Crystal record: Pd4Ni3Sn2 (C2/m)

This crystal was derived from Pd4Cu3Sn2 (C2/m) by replacing Cu by Ni.

We optimised the atoms and lattice with plane-wave PBEsol in our DFT code, keeping the symmetry. We then ran the hybrid HISS (our DFT code) on the result. For comparison we relaxed it with the hybrid HSE06 (our DFT code) and the machine-learned potential PET-OMat-S.

Computing times, on virtual CPUs of a shared AMD EPYC server
Method | k-points | One run
PBEsol (our DFT code) | 8×8×4 | 60 s on 1 CPU
r2SCAN (VASP) | 8×8×4 | not given
HISS (our DFT code) | 8×8×4 | 55 s on 8 CPUs
HSE06 (our DFT code) | 8×8×4 | 85 s on 8 CPUs
PET-OMat-S | n/a | under 1 s on 1 CPU
One run is the wall time to compute the 9-atom cell from scratch, at fixed geometry with those k-points, plus any analysis of its bands, orbitals and charges, which differs between methods.

The properties listed below are for a state with no moment on Ni. HSE06 tends to make a metal's bands too wide and its moments too large, so a GGA is often nearer to measurement. HISS tends to make a metal's bands too wide and its moments too large, so a GGA is often nearer to measurement. HISS is a doubly range-separated hybrid on PBE, with exact exchange only at middle range. The density of states is a broadened average over interpolated bands, and can be 20% or more from the value at the Fermi level itself.

The crystal is monoclinic (C2/m). Its primitive cell in extended XYZ format, in Å:
9
Lattice="4.2138 -1.9684 -0.123 4.2138 1.9684 -0.123 -2.1081 0 7.7716" pbc="T T T"
Ni 0 0 0
Ni 1.952 0 3.414
Ni 4.367 0 4.111
Pd -0.609 0 2.631
Pd 6.928 0 4.895
Pd 2.627 0 0.771
Pd 3.692 0 6.755
Sn 1.093 0 5.874
Sn 5.226 0 1.652

At 0 K, PET-OMat-S finds no imaginary vibration in a supercell of 72 atoms.

Property | Method and value
Formation energy (eV/atom) | PBEsol gives −0.306, HSE06 gives −0.358, PET-OMat-S gives −0.288
Volume per atom (Å³) | PBEsol gives 14.21, HSE06 gives 14.42, PET-OMat-S gives 14.85
Bulk modulus (GPa) | PET-OMat-S gives 156
Density of states at E_F (states/eV per atom) | PBEsol gives 0.79, HSE06 gives 0.49, HISS gives 0.41

It has no band gap in PBEsol, and the states at the Fermi level are mainly Ni d and Pd d. It has none in HISS or HSE06 either.